Relaxed structures: Sr2Rh5Ge4

One point defect at a time was put into Sr2Rh5Ge4: Ge vacancy; Rh vacancy (site 3 of 3); Ge-on-Rh antisite (site 3 of 3). The perfect cell has 33 atoms. Its lattice was held, and the atoms relaxed.

A neutral Ge vacancy in Sr2Rh5Ge4 (Fmmm), 33-atom cell, relaxed in r2SCAN:
32
Lattice="0 -5.0544 -7.1096 0 -5.0544 7.1096 -8.6753 -5.0544 0" pbc="T T T"
Rh -4.354 -7.599 -7.055
Rh -7.217 -7.576 -3.598
Rh -4.35 -7.576 -3.598
Rh -1.467 -7.589 -3.59
Sr -2.89 -10.144 -1.874
Sr -0.002 -5.09 -1.874
Sr -5.784 -5.035 -1.853
Ge -8.673 -13.478 -1.82
Ge -5.784 -11.749 -1.814
Ge -5.784 -8.44 -1.837
Ge -8.643 -6.772 -1.783
Ge -2.924 -6.772 -1.783
Ge -2.894 -3.369 -1.82
Rh -5.784 -10.096 -0.087
Rh -7.204 -7.599 0.022
Rh -4.363 -7.599 0.022
Rh -2.875 -5.057 -0.029
Rh -7.213 -12.653 0.055
Rh -1.435 -7.568 0.061
Rh -1.456 -2.514 0.061
Ge -8.665 -13.575 1.826
Ge -5.784 -11.599 1.831
Sr -8.6 -10.05 1.822
Sr -2.967 -10.05 1.822
Ge -8.61 -6.701 1.826
Ge -2.957 -6.701 1.826
Sr -5.784 -5.1 1.832
Ge -2.903 -3.466 1.826
Rh -1.424 -7.589 3.52
Rh -7.21 -7.564 3.576
Rh -4.357 -7.564 3.576
Rh -0.017 -5.057 7.08

A neutral Ge vacancy in Sr2Rh5Ge4 (Fmmm), 33-atom cell, relaxed in PBEsol:
32
Lattice="0 -4.982 -7.1348 0 -4.982 7.1348 -8.5937 -4.982 0" pbc="T T T"
Rh -4.312 -7.481 -7.035
Rh -7.151 -7.455 -3.641
Rh -4.308 -7.455 -3.641
Rh -1.45 -7.479 -3.528
Sr -2.859 -9.999 -1.862
Ge -5.729 -8.289 -1.85
Sr -0.006 -5.017 -1.862
Ge -8.505 -13.295 -1.841
Ge -5.729 -11.624 -1.829
Ge -8.494 -6.669 -1.778
Ge -2.964 -6.669 -1.778
Sr -5.729 -4.972 -1.828
Ge -2.953 -3.331 -1.841
Rh -5.729 -9.944 -0.105
Rh -1.419 -7.466 -0.026
Rh -2.858 -4.981 -0.017
Rh -1.446 -2.484 -0.026
Rh -7.146 -12.463 0.1
Rh -7.116 -7.505 0.093
Rh -4.342 -7.505 0.093
Ge -5.729 -11.389 1.842
Sr -8.525 -9.908 1.81
Sr -2.933 -9.908 1.81
Ge -0.047 -8.383 1.839
Ge -2.863 -6.605 1.835
Sr -5.729 -5.016 1.829
Ge -2.818 -3.401 1.839
Ge -0.002 -1.623 1.835
Rh -7.104 -7.491 3.503
Rh -4.354 -7.491 3.503
Rh -1.415 -7.479 3.606
Rh -0.007 -4.981 7.118

A neutral Rh vacancy (site 3 of 3) in Sr2Rh5Ge4 (Fmmm), 33-atom cell, relaxed in r2SCAN:
{"group": "C2", "cell": {"a": 14.219, "b": 10.109, "c": 11.216, "beta": 129.34}, "sites": [["Ge", "4c", 0.0305, 0.343, 0.3147], ["Ge", "4c", 0.0327, 0.9931, 0.3206], ["Ge", "4c", 0.1152, 0.8332, 0.978], ["Ge", "4c", 0.1154, 0.498, 0.9771], ["Ge", "4c", 0.1977, 0.5093, 0.654], ["Ge", "4c", 0.2015, 0.8184, 0.6582], ["Rh", "2a", 0, 0.6659, 0], ["Rh", "2b", 0, 0.9107, 0.5], ["Rh", "4c", 0.0984, 0.4173, 0.1674], ["Rh", "4c", 0.0992, 0.9153, 0.17], ["Rh", "4c", 0.1588, 0.1667, 0.3345], ["Rh", "4c", 0.1776, 0.9149, 0.8323], ["Rh", "4c", 0.1801, 0.4194, 0.8341], ["Rh", "4c", 0.2458, 0.4178, 0.4975], ["Sr", "4c", 0.0362, 0.6655, 0.3323], ["Sr", "4c", 0.1311, 0.1656, 0.0008], ["Sr", "4c", 0.2004, 0.1682, 0.6669]]}

A neutral Rh vacancy (site 3 of 3) in Sr2Rh5Ge4 (Fmmm), 33-atom cell, relaxed in PBEsol:
32
Lattice="0 -4.982 -7.1348 0 -4.982 7.1348 -8.5937 -4.982 0" pbc="T T T"
Rh -1.44 -7.458 -3.713
Rh -4.305 -7.495 -3.378
Sr -5.737 -4.988 -1.861
Ge -5.818 -11.467 -1.819
Sr -2.888 -9.953 -1.83
Ge -5.868 -8.395 -1.848
Ge -0.118 -8.246 -1.814
Ge -2.691 -6.632 -1.793
Sr -0.023 -4.977 -1.818
Ge -2.684 -3.314 -1.803
Ge -0.157 -1.748 -1.809
Rh -4.34 -7.461 -0.187
Rh -7.156 -12.465 0.046
Rh -7.195 -7.483 -0.021
Rh -2.878 -4.975 0.011
Rh -5.755 -9.964 0.119
Rh -1.415 -7.461 0.209
Rh -1.439 -2.497 0.212
Ge -5.598 -11.712 1.831
Ge -5.636 -8.247 1.835
Ge -3.065 -6.632 1.815
Ge -8.534 -6.481 1.84
Sr -5.733 -4.978 1.838
Ge -3.072 -3.314 1.826
Ge -8.483 -13.379 1.871
Sr -2.869 -9.953 1.851
Sr -0.019 -4.988 1.882
Rh -1.452 -7.495 3.401
Rh -7.175 -7.423 3.576
Rh -4.316 -7.459 3.736
Rh -4.318 -7.479 6.945
Rh -0.002 -4.981 7.036

A neutral Ge-on-Rh antisite (site 3 of 3) in Sr2Rh5Ge4 (Fmmm), 33-atom cell, relaxed in r2SCAN:
{"group": "C2", "cell": {"a": 14.219, "b": 10.109, "c": 11.216, "beta": 129.34}, "sites": [["Ge", "2b", 0, 0.4167, 0.5], ["Ge", "4c", 0.0403, 0.3144, 0.335], ["Ge", "4c", 0.0468, 0.0122, 0.3447], ["Ge", "4c", 0.1378, 0.8323, 0.0194], ["Ge", "4c", 0.1394, 0.5017, 0.0263], ["Ge", "4c", 0.2128, 0.8446, 0.6785], ["Ge", "4c", 0.2208, 0.4953, 0.6932], ["Rh", "2a", 0, 0.6684, 0], ["Rh", "2b", 0, 0.9238, 0.5], ["Rh", "4c", 0.0686, 0.9145, 0.1666], ["Rh", "4c", 0.0701, 0.421, 0.1683], ["Rh", "4c", 0.1514, 0.919, 0.8273], ["Rh", "4c", 0.1585, 0.4126, 0.8447], ["Rh", "4c", 0.1765, 0.1677, 0.3342], ["Rh", "4c", 0.2478, 0.4156, 0.5021], ["Sr", "4c", 0.0355, 0.6661, 0.3347], ["Sr", "4c", 0.1311, 0.1673, 0.9994], ["Sr", "4c", 0.204, 0.1692, 0.6657]]}

A neutral Ge-on-Rh antisite (site 3 of 3) in Sr2Rh5Ge4 (Fmmm), 33-atom cell, relaxed in PBEsol:
{"group": "C2", "cell": {"a": 14.27, "b": 9.964, "c": 11.169, "beta": 129.7}, "sites": [["Ge", "2a", 0, 0.0845, 0], ["Ge", "4c", 0.0398, 0.9785, 0.8352], ["Ge", "4c", 0.0469, 0.6782, 0.8454], ["Ge", "4c", 0.1388, 0.4969, 0.5202], ["Ge", "4c", 0.1399, 0.1687, 0.5268], ["Ge", "4c", 0.2125, 0.5099, 0.1779], ["Ge", "4c", 0.2218, 0.1611, 0.1951], ["Rh", "2a", 0, 0.5886, 0], ["Rh", "2b", 0, 0.3342, 0.5], ["Rh", "4c", 0.0681, 0.5805, 0.6661], ["Rh", "4c", 0.0703, 0.0868, 0.6685], ["Rh", "4c", 0.1518, 0.5845, 0.3276], ["Rh", "4c", 0.1581, 0.0791, 0.3439], ["Rh", "4c", 0.1759, 0.8334, 0.8339], ["Rh", "4c", 0.2466, 0.0816, 0.002], ["Sr", "4c", 0.0377, 0.3323, 0.8349], ["Sr", "4c", 0.1295, 0.8335, 0.499], ["Sr", "4c", 0.205, 0.8349, 0.1653]]}
